Relaxed structures: RuCo2NiAl4

Biaxial strain was applied to RuCo2NiAl4 in the (100) plane. Positive strain is tensile. Indices refer to the conventional cell of the ordered crystal (P4/mmm). On the tetragonal axes of the simpler crystal in which Ni and Ru aren't told apart, (100) is of the type {110}. The atoms and the rest of the lattice relaxed, so that the only stress is the imposed one.

RuCo2NiAl4 (P4/mmm), spin-polarized, relaxed in r2SCAN (doubtful):
{"group": "P4/mmm", "cell": {"a": 5.718, "c": 2.944}, "sites": [["Al", "4j", 0.2489, 0.2489, 0], ["Co", "2e", 0, 0.5, 0.5], ["Ni", "1b", 0, 0, 0.5], ["Ru", "1d", 0.5, 0.5, 0.5]]}

RuCo2NiAl4 (P4/mmm), -2.4% biaxial strain in the (100) plane, spin-polarized, relaxed in PBEsol:
{"group": "Pmmm", "cell": {"a": 2.838, "b": 5.592, "c": 5.87}, "sites": [["Al", "4u", 0, 0.2479, 0.2484], ["Co", "1d", 0.5, 0, 0.5], ["Co", "1f", 0.5, 0.5, 0], ["Ni", "1b", 0.5, 0, 0], ["Ru", "1h", 0.5, 0.5, 0.5]]}

RuCo2NiAl4 (P4/mmm), -2.4% biaxial strain in the (100) plane, spin-polarized, relaxed in r2SCAN (doubtful):
{"group": "Pmmm", "cell": {"a": 2.873, "b": 5.581, "c": 5.833}, "sites": [["Al", "4u", 0, 0.2487, 0.2485], ["Co", "1d", 0.5, 0, 0.5], ["Co", "1f", 0.5, 0.5, 0], ["Ni", "1b", 0.5, 0, 0], ["Ru", "1h", 0.5, 0.5, 0.5]]}

RuCo2NiAl4 (P4/mmm), -1.2% biaxial strain in the (100) plane, spin-polarized, relaxed in PBEsol:
{"group": "Pmmm", "cell": {"a": 2.873, "b": 5.661, "c": 5.795}, "sites": [["Al", "4u", 0, 0.2484, 0.2487], ["Co", "1d", 0.5, 0, 0.5], ["Co", "1f", 0.5, 0.5, 0], ["Ni", "1b", 0.5, 0, 0], ["Ru", "1h", 0.5, 0.5, 0.5]]}

RuCo2NiAl4 (P4/mmm), -1.2% biaxial strain in the (100) plane, spin-polarized, relaxed in r2SCAN (doubtful):
{"group": "Pmmm", "cell": {"a": 2.909, "b": 5.65, "c": 5.772}, "sites": [["Al", "4u", 0, 0.2488, 0.2487], ["Co", "1d", 0.5, 0, 0.5], ["Co", "1f", 0.5, 0.5, 0], ["Ni", "1b", 0.5, 0, 0], ["Ru", "1h", 0.5, 0.5, 0.5]]}

RuCo2NiAl4 (P4/mmm), +1.2% biaxial strain in the (100) plane, spin-polarized, relaxed in PBEsol:
{"group": "Pmmm", "cell": {"a": 2.943, "b": 5.671, "c": 5.798}, "sites": [["Al", "4u", 0, 0.2491, 0.2492], ["Co", "1d", 0.5, 0, 0.5], ["Co", "1f", 0.5, 0.5, 0], ["Ni", "1b", 0.5, 0, 0], ["Ru", "1h", 0.5, 0.5, 0.5]]}

RuCo2NiAl4 (P4/mmm), +1.2% biaxial strain in the (100) plane, spin-polarized, relaxed in r2SCAN (doubtful):
{"group": "Pmmm", "cell": {"a": 2.979, "b": 5.67, "c": 5.787}, "sites": [["Al", "4u", 0, 0.2491, 0.2491], ["Co", "1d", 0.5, 0, 0.5], ["Co", "1f", 0.5, 0.5, 0], ["Ni", "1b", 0.5, 0, 0], ["Ru", "1h", 0.5, 0.5, 0.5]]}

RuCo2NiAl4 (P4/mmm), +2.4% biaxial strain in the (100) plane, spin-polarized, relaxed in PBEsol:
{"group": "Pmmm", "cell": {"a": 2.978, "b": 5.62, "c": 5.867}, "sites": [["Al", "4u", 0, 0.2493, 0.2494], ["Co", "1d", 0.5, 0, 0.5], ["Co", "1f", 0.5, 0.5, 0], ["Ni", "1b", 0.5, 0, 0], ["Ru", "1h", 0.5, 0.5, 0.5]]}

RuCo2NiAl4 (P4/mmm), +2.4% biaxial strain in the (100) plane, spin-polarized, relaxed in r2SCAN (doubtful):
{"group": "Pmmm", "cell": {"a": 3.015, "b": 5.626, "c": 5.856}, "sites": [["Al", "4u", 0, 0.2493, 0.2493], ["Co", "1d", 0.5, 0, 0.5], ["Co", "1f", 0.5, 0.5, 0], ["Ni", "1b", 0.5, 0, 0], ["Ru", "1h", 0.5, 0.5, 0.5]]}

RuCo2NiAl4 (P4/mmm), +2.4% biaxial strain in the (100) plane, other dimensions held, spin-polarized, relaxed in PBEsol:
{"group": "Pmmm", "cell": {"a": 2.978, "b": 5.729, "c": 5.867}, "sites": [["Al", "4u", 0, 0.2497, 0.2499], ["Co", "1d", 0.5, 0, 0.5], ["Co", "1f", 0.5, 0.5, 0], ["Ni", "1b", 0.5, 0, 0], ["Ru", "1h", 0.5, 0.5, 0.5]]}

RuCo2NiAl4 (P4/mmm), +2.4% biaxial strain in the (100) plane, other dimensions held, spin-polarized, relaxed in r2SCAN (doubtful):
{"group": "Pmmm", "cell": {"a": 3.015, "b": 5.718, "c": 5.856}, "sites": [["Al", "4u", 0, 0.2496, 0.2496], ["Co", "1d", 0.5, 0, 0.5], ["Co", "1f", 0.5, 0.5, 0], ["Ni", "1b", 0.5, 0, 0], ["Ru", "1h", 0.5, 0.5, 0.5]]}
